Monoclinic InScAl4N6 from first principles

This crystal was derived from InGaAl4N6 (Cm; itself made from AlN by substitution) by replacing Ga by Sc.

Method
We optimised the atoms and lattice with plane-wave PBEsol in VASP, keeping the symmetry. For comparison we relaxed it with the machine-learned potential MACE-MPA-0.

Computing times, on virtual CPUs of a shared server
Method | k-points | One run
PBEsol (VASP) | 9×9×4 | 3.5 min on 4 CPUs
MACE-MPA-0 | n/a | under 1 s on 1 CPU
One run is the wall time to compute the 12-atom cell from scratch, at fixed geometry with those k-points, plus any analysis of its bands, orbitals and charges, which differs between methods.

Properties
Band gap (eV): PBEsol gives 2.52
Formation energy (eV/atom): PBEsol gives −1.246, MACE-MPA-0 gives −1.190
Volume per atom (Å³): PBEsol gives 11.80, MACE-MPA-0 gives 12.07
Bulk modulus (GPa): MACE-MPA-0 gives 157
Harmonic-mean electron mass (m_e): PBEsol gives 0.287
Harmonic-mean hole mass (m_e): PBEsol gives 1.30

In PBEsol the gap is indirect; the valence edge is mainly N p.

Stability
At 0 K, MACE-MPA-0 finds no imaginary vibration in a supercell of 24 atoms.

Structure
data_InScAl4N6
_symmetry_space_group_name_H-M 'Cm'
_symmetry_Int_Tables_number 8
_cell_length_a 11.656
_cell_length_b 3.229
_cell_length_c 7.738
_cell_angle_alpha 90
_cell_angle_beta 103.56
_cell_angle_gamma 90
loop_
_atom_site_label
_atom_site_fract_x
_atom_site_fract_y
_atom_site_fract_z
N1 0.2617 0 0.4059
N2 0.983 0 0.3492
N3 0.9245 0 0.7057
N4 0.6457 0 0.6618
N5 0.6017 0 0.101
N6 0.3198 0 0.0429
Al1 0.3915 0 0.2879
Al2 0.7743 0 0.5439
Al3 0.055 0 0.5952
Al4 0.113 0 0.2353
Sc1 0.7219 0 0.9441
In1 0.4478 0 0.8871

Sc has 4 N at 2.02 to 2.16 Å; Al has 4 N at 1.88 to 1.94 Å; In has 4 N at 2.12 to 2.14 Å.